Relaxed structures: MgCdTe2

In MgCdTe2, every Mg atom was replaced by Zn, Sn, Hg or Pb. Each began in the structure of MgCdTe2, and the atoms and the lattice relaxed within its symmetry.

MgCdTe2 (P-4m2), relaxed in PBEsol (VASP):
{"group": "P-4m2", "cell": {"a": 4.58, "c": 12.889}, "sites": [["Cd", "2g", 0, 0.5, 0.6263], ["Mg", "2g", 0, 0.5, 0.1238], ["Te", "1a", 0, 0, 0], ["Te", "1d", 0, 0, 0.5], ["Te", "2f", 0.5, 0.5, 0.2468]]}

MgCdTe2 (P-4m2), relaxed in WC (SIESTA):
{"group": "P-4m2", "cell": {"a": 4.598, "c": 12.933}, "sites": [["Cd", "2g", 0, 0.5, 0.6257], ["Mg", "2g", 0, 0.5, 0.1245], ["Te", "1a", 0, 0, 0], ["Te", "1d", 0, 0, 0.5], ["Te", "2f", 0.5, 0.5, 0.248]]}

ZnCdTe2 (P-4m2), relaxed in PBEsol (VASP):
{"group": "P-4m2", "cell": {"a": 4.429, "c": 12.636}, "sites": [["Cd", "2g", 0, 0.5, 0.6343], ["Te", "1a", 0, 0, 0], ["Te", "1d", 0, 0, 0.5], ["Te", "2f", 0.5, 0.5, 0.2306], ["Zn", "2g", 0, 0.5, 0.1158]]}

SnCdTe2 (P-4m2), unstable to distortion according to a learned potential, relaxed in PBEsol (VASP):
{"group": "P-4m2", "cell": {"a": 4.621, "c": 14.521}, "sites": [["Cd", "2g", 0, 0.5, 0.6108], ["Sn", "2g", 0, 0.5, 0.1387], ["Te", "1a", 0, 0, 0], ["Te", "1d", 0, 0, 0.5], ["Te", "2f", 0.5, 0.5, 0.2767]]}

HgCdTe2 (P-4m2), relaxed in PBEsol (VASP):
{"group": "P-4m2", "cell": {"a": 4.606, "c": 12.986}, "sites": [["Cd", "2g", 0, 0.5, 0.6247], ["Hg", "2g", 0, 0.5, 0.1252], ["Te", "1a", 0, 0, 0], ["Te", "1d", 0, 0, 0.5], ["Te", "2f", 0.5, 0.5, 0.2509]]}

HgCdTe2 (P-4m2), relaxed in r2SCAN (VASP):
{"group": "P-4m2", "cell": {"a": 4.649, "c": 13.107}, "sites": [["Cd", "2g", 0, 0.5, 0.6248], ["Hg", "2g", 0, 0.5, 0.1251], ["Te", "1a", 0, 0, 0], ["Te", "1d", 0, 0, 0.5], ["Te", "2f", 0.5, 0.5, 0.2508]]}

PbCdTe2 (P-4m2), unstable to distortion according to a learned potential, relaxed in PBEsol (VASP):
{"group": "P-4m2", "cell": {"a": 4.709, "c": 14.376}, "sites": [["Cd", "2g", 0, 0.5, 0.6088], ["Pb", "2g", 0, 0.5, 0.1405], ["Te", "1a", 0, 0, 0], ["Te", "1d", 0, 0, 0.5], ["Te", "2f", 0.5, 0.5, 0.2816]]}

PbCdTe2 (P-4m2), unstable to distortion according to a learned potential, relaxed in WC (SIESTA):
{"group": "P-4m2", "cell": {"a": 4.734, "c": 14.378}, "sites": [["Cd", "2g", 0, 0.5, 0.6082], ["Pb", "2g", 0, 0.5, 0.1411], ["Te", "1a", 0, 0, 0], ["Te", "1d", 0, 0, 0.5], ["Te", "2f", 0.5, 0.5, 0.2824]]}
